Relaxed structures: W2Mo8AlNi

In W2Mo8AlNi, every W atom was replaced by Ti or Ta. Each began in the structure of W2Mo8AlNi, and the atoms and the lattice relaxed within its symmetry.

W2Mo8AlNi (P-1), relaxed in r2SCAN+rVV10:
{"group": "P-1", "cell": {"a": 5.118, "b": 6.296, "c": 6.786, "alpha": 103.48, "beta": 109.64, "gamma": 107.91}, "sites": [["Al", "1h", 0.5, 0.5, 0.5], ["Mo", "2i", 0.0093, 0.9217, 0.6674], ["Mo", "2i", 0.0127, 0.4172, 0.6645], ["Mo", "2i", 0.4965, 0.1626, 0.165], ["Mo", "2i", 0.4982, 0.6706, 0.1678], ["Ni", "1f", 0.5, 0, 0.5], ["W", "2i", 0.0053, 0.2526, 0.0048]]}

Ti2Mo8AlNi (P-1), relaxed in PBEsol:
{"group": "P-1", "cell": {"a": 5.03, "b": 6.317, "c": 6.787, "alpha": 103.57, "beta": 109.44, "gamma": 108.11}, "sites": [["Al", "1h", 0.5, 0.5, 0.5], ["Mo", "2i", 0.0177, 0.9247, 0.6656], ["Mo", "2i", 0.0233, 0.4198, 0.6659], ["Mo", "2i", 0.499, 0.3291, 0.8296], ["Mo", "2i", 0.4997, 0.8359, 0.8323], ["Ni", "1f", 0.5, 0, 0.5], ["Ti", "2i", 0.0058, 0.2509, 0.0047]]}

Ti2Mo8AlNi (P-1), relaxed in r2SCAN+rVV10:
{"group": "P-1", "cell": {"a": 5.04, "b": 6.357, "c": 6.827, "alpha": 103.61, "beta": 109.38, "gamma": 108.19}, "sites": [["Al", "1h", 0.5, 0.5, 0.5], ["Mo", "2i", 0.0177, 0.925, 0.6652], ["Mo", "2i", 0.0238, 0.4197, 0.6658], ["Mo", "2i", 0.4972, 0.3286, 0.8284], ["Mo", "2i", 0.4981, 0.8354, 0.8311], ["Ni", "1f", 0.5, 0, 0.5], ["Ti", "2i", 0.006, 0.2507, 0.0049]]}

Ti2Mo8AlNi (P-1), relaxed in HSE06:
{"group": "P-1", "cell": {"a": 5.018, "b": 6.353, "c": 6.854, "alpha": 103.7, "beta": 109.42, "gamma": 108.2}, "sites": [["Al", "1h", 0.5, 0.5, 0.5], ["Mo", "2i", 0.0199, 0.9263, 0.6654], ["Mo", "2i", 0.0277, 0.4208, 0.667], ["Mo", "2i", 0.4948, 0.3283, 0.8268], ["Mo", "2i", 0.4965, 0.8357, 0.8303], ["Ni", "1f", 0.5, 0, 0.5], ["Ti", "2i", 0.0073, 0.25, 0.0059]]}

Ta2Mo8AlNi (P-1), relaxed in PBEsol:
{"group": "P-1", "cell": {"a": 5.136, "b": 6.33, "c": 6.823, "alpha": 103.55, "beta": 110.09, "gamma": 107.87}, "sites": [["Al", "1h", 0.5, 0.5, 0.5], ["Mo", "2i", 0.0127, 0.9222, 0.6637], ["Mo", "2i", 0.0163, 0.4178, 0.6622], ["Mo", "2i", 0.4963, 0.3283, 0.8291], ["Mo", "2i", 0.4971, 0.8351, 0.8317], ["Ni", "1f", 0.5, 0, 0.5], ["Ta", "2i", 0.0046, 0.2516, 0.0039]]}

Ta2Mo8AlNi (P-1), relaxed in r2SCAN+rVV10:
{"group": "P-1", "cell": {"a": 5.147, "b": 6.36, "c": 6.854, "alpha": 103.52, "beta": 110.04, "gamma": 107.93}, "sites": [["Al", "1h", 0.5, 0.5, 0.5], ["Mo", "2i", 0.0122, 0.9223, 0.6633], ["Mo", "2i", 0.0168, 0.4176, 0.662], ["Mo", "2i", 0.4954, 0.3277, 0.8282], ["Mo", "2i", 0.4965, 0.8345, 0.8311], ["Ni", "1f", 0.5, 0, 0.5], ["Ta", "2i", 0.0047, 0.2514, 0.0042]]}

Ta2Mo8AlNi (P-1), relaxed in HSE06:
{"group": "P-1", "cell": {"a": 5.138, "b": 6.346, "c": 6.868, "alpha": 103.42, "beta": 110.14, "gamma": 107.92}, "sites": [["Al", "1h", 0.5, 0.5, 0.5], ["Mo", "2i", 0.0127, 0.9227, 0.6629], ["Mo", "2i", 0.0194, 0.4173, 0.6611], ["Mo", "2i", 0.4933, 0.3267, 0.8274], ["Mo", "2i", 0.4953, 0.834, 0.831], ["Ni", "1f", 0.5, 0, 0.5], ["Ta", "2i", 0.005, 0.2512, 0.0047]]}
